Relaxed structures: NiCu2Sn4

In NiCu2Sn4, a fraction x of the Sn atoms was replaced by Sb. Every composition used one cell of 14 atoms with 8 of these sites, and the atoms and the lattice relaxed.

NiCu2Sn4 (C2/m), relaxed in PBEsol (VASP):
{"group": "C2/m", "cell": {"a": 7.252, "b": 4.184, "c": 9.151, "beta": 105.31}, "sites": [["Cu", "4i", 0.0931, 0, 0.2798], ["Ni", "2a", 0, 0, 0], ["Sn", "4i", 0.1257, 0.5, 0.8764], ["Sn", "4i", 0.2011, 0, 0.6033]]}

NiCu2Sn2Sb2 (Cm), relaxed in PBEsol (VASP):
{"group": "Cm", "cell": {"a": 7.276, "b": 4.202, "c": 9.279, "beta": 105.08}, "sites": [["Cu", "2a", 0.0926, 0, 0.2774], ["Cu", "2a", 0.4071, 0.5, 0.7222], ["Ni", "2a", 0.4994, 0.5, 0.9976], ["Sb", "2a", 0.1265, 0.5, 0.8793], ["Sb", "2a", 0.2995, 0.5, 0.3986], ["Sn", "2a", 0.2008, 0, 0.6031], ["Sn", "2a", 0.3741, 0, 0.1218]]}

NiCu2Sb4 (C2/m), relaxed in PBEsol (VASP) (doubtful: the cells may differ in a second way, such as a distortion that only some of them made, so their differences needn't come from the stated change):
{"group": "C2/m", "cell": {"a": 6.928, "b": 3.984, "c": 9.922, "beta": 90.07}, "sites": [["Cu", "4i", 0.0005, 0, 0.258], ["Ni", "2a", 0, 0, 0], ["Sb", "4i", 0.1668, 0.5, 0.6063], ["Sb", "4i", 0.1676, 0.5, 0.1213]]}
